Relaxed structures: HgZn3Se2Te2

One point defect at a time was put into HgZn3Se2Te2: Zn vacancy (site 3 of 3); Te vacancy (next to 2 Hg and 2 Zn); Zn-on-Hg antisite. The perfect cell has 32 atoms. Its lattice was held, and the atoms relaxed.

A neutral Zn vacancy (site 3 of 3) in HgZn3Se2Te2 (Pmm2), 32-atom cell, spin-polarized, relaxed in PBEsol (VASP):
{"group": "Fmm2", "cell": {"a": 8.462, "b": 16.842, "c": 23.942}, "sites": [["Hg", "4a", 0, 0, 0.1303], ["Hg", "4a", 0, 0, 0.6282], ["Hg", "8c", 0, 0.2485, 0.63], ["Se", "8b", 0.25, 0.25, 0.1977], ["Se", "8b", 0.25, 0.25, 0.434], ["Se", "8d", 0.2456, 0, 0.4307], ["Se", "8d", 0.2482, 0, 0.6969], ["Te", "8c", 0, 0.1115, 0.3203], ["Te", "8c", 0, 0.1252, 0.8154], ["Te", "8c", 0, 0.1253, 0.5518], ["Te", "8c", 0, 0.1255, 0.0539], ["Zn", "4a", 0, 0, 0.8844], ["Zn", "8c", 0, 0.2449, 0.3771], ["Zn", "16e", 0.2418, 0.125, 0.2538], ["Zn", "16e", 0.2468, 0.1209, 0.9867]]}

A neutral Te vacancy (next to 2 Hg and 2 Zn) in HgZn3Se2Te2 (Pmm2), 32-atom cell, relaxed in PBEsol (VASP):
{"group": "Fmm2", "cell": {"a": 8.462, "b": 16.842, "c": 23.942}, "sites": [["Hg", "8c", 0, 0.08, 0.9856], ["Hg", "8c", 0, 0.1391, 0.5137], ["Se", "16e", 0.2346, 0.1245, 0.0694], ["Se", "16e", 0.2491, 0.1263, 0.3122], ["Te", "4a", 0, 0, 0.1899], ["Te", "4a", 0, 0, 0.4388], ["Te", "4a", 0, 0, 0.6908], ["Te", "8c", 0, 0.2338, 0.9356], ["Te", "8c", 0, 0.2485, 0.6905], ["Zn", "8b", 0.25, 0.25, 0.1239], ["Zn", "8b", 0.25, 0.25, 0.3723], ["Zn", "8c", 0, 0.1241, 0.7551], ["Zn", "8c", 0, 0.1256, 0.2535], ["Zn", "8d", 0.2015, 0, 0.3584], ["Zn", "8d", 0.2471, 0, 0.6241]]}

A neutral Zn-on-Hg antisite in HgZn3Se2Te2 (Pmm2), 32-atom cell, relaxed in PBEsol (VASP):
{"group": "Fmm2", "cell": {"a": 8.462, "b": 16.842, "c": 23.942}, "sites": [["Hg", "4a", 0, 0, 0.6287], ["Hg", "8c", 0, 0.2476, 0.1288], ["Se", "8b", 0.25, 0.25, 0.1963], ["Se", "8b", 0.25, 0.25, 0.4357], ["Se", "8d", 0.2375, 0, 0.1919], ["Se", "8d", 0.249, 0, 0.935], ["Te", "8c", 0, 0.1175, 0.058], ["Te", "8c", 0, 0.1243, 0.8136], ["Te", "8c", 0, 0.1248, 0.3152], ["Te", "8c", 0, 0.1264, 0.5539], ["Zn", "4a", 0, 0, 0.1308], ["Zn", "4a", 0, 0, 0.3801], ["Zn", "4a", 0, 0, 0.879], ["Zn", "8c", 0, 0.2497, 0.8794], ["Zn", "16e", 0.247, 0.1244, 0.9917], ["Zn", "16e", 0.2479, 0.1237, 0.2497]]}
